Crystal record: HfTi2Cr (Immm)

This crystal was built from Ti3Cr (Imm2) by replacing 33.3% of the Ti by Hf in an ordered pattern.

How was it computed?
Structure relaxed by r2SCAN in our DFT code. Also run on that structure: RPA@r2SCAN (VASP). Relaxed separately: the hybrid HSE06 (our DFT code) and PBEsol (our DFT code).

Computing times, on virtual CPUs of a shared AMD EPYC server
Method | k-points | One run
r2SCAN (our DFT code) | 12×12×12 | 1.9 min on 1 CPU
r2SCAN (VASP) | 12×12×12 | not given
PBEsol (our DFT code) | 12×12×12 | 78 s on 1 CPU
r2SCAN+rVV10 (our DFT code) | 12×12×12 | 71 s on 1 CPU
HSE06 (our DFT code) | 10×10×10 | 78 s on 8 CPUs
RPA@r2SCAN (VASP) | n/a | not given
PBEsol+DMFT (w2dynamics) | 12×12×12 | not given
One run is the wall time to compute the 4-atom cell from scratch, at fixed geometry with those k-points, plus any analysis of its bands, orbitals and charges, which differs between methods. The RPA's time for a cell covers about twenty starts of its program, on the primitive cell and several k-meshes, which count as one run. DMFT's k-points and times are for primitive cells, which can have fewer atoms, and one run covers its bands and all the iterations of its loop.

The properties listed below are for a state with no moment on Cr. The RPA's numerical error is about 5 meV per atom in a crystal with a clear gap and 15 in one without, or at times three times that, so it doesn't resolve smaller differences. Its formation energies count from magnetic elements whose own energies can be 0.1 to 0.2 eV per atom off. HSE06 tends to make a metal's bands too wide and its moments too large, so a GGA is often nearer to measurement. The density of states is a broadened average over interpolated bands, and can be 20% or more from the value at the Fermi level itself.

What does the calculation predict?
Property | Method and value
Formation energy (eV/atom) | r2SCAN gives 0.111, HSE06 gives 0.286, PBEsol gives 0.038, RPA@r2SCAN gives 0.062
Volume per atom (Å³) | r2SCAN gives 16.86, HSE06 gives 16.93, PBEsol gives 16.31
Bulk modulus (GPa) | PBEsol gives 133
Density of states within 0.4 eV of E_F (states/eV per atom) | r2SCAN gives 1.26, HSE06 gives 0.79, PBEsol gives 1.36
Shear modulus (GPa) | PBEsol gives 49
Debye temperature from elasticity (K) | PBEsol gives 319

It has no band gap in r2SCAN, and the states at the Fermi level are mainly Ti d and Cr d. It has none in HSE06 either. Dynamical mean-field theory (PBEsol+DMFT in w2dynamics; U = 4.5 eV and J = 0.7 eV on Cr d; U = 3.7 eV and J = 0.57 eV on Ti d) describes the paramagnet at 600 K. Such results depend on U and J. The paramagnet is a Fermi liquid. It has a mass enhancement of 1.3 and no large unscreened d moment.

What is known of its stability?
At 0 K, r2SCAN finds no imaginary vibration at the zone centre. In r2SCAN it is unstable against its elements. In RPA@r2SCAN (VASP), at the r2SCAN geometry, this crystal's energy of mixing from Ti3Cr and Hf3Cr in the Imm2 structure is −28.0 meV/atom. Between two structures, the frozen 4f shell of Hf can add up to 5 meV per atom for each 1% by which their volumes differ.

Where are the atoms?
The crystal is orthorhombic (Immm). Its primitive cell in extended XYZ format, in Å:
4
Lattice="-3.1401 0 0 0 0 -4.6543 1.57 -4.6145 -2.3271" pbc="T T T"
Hf 0 0 -0.012
Ti 0 -1.962 -2.339
Ti -1.57 -2.653 -4.666
Cr -1.57 0 -2.339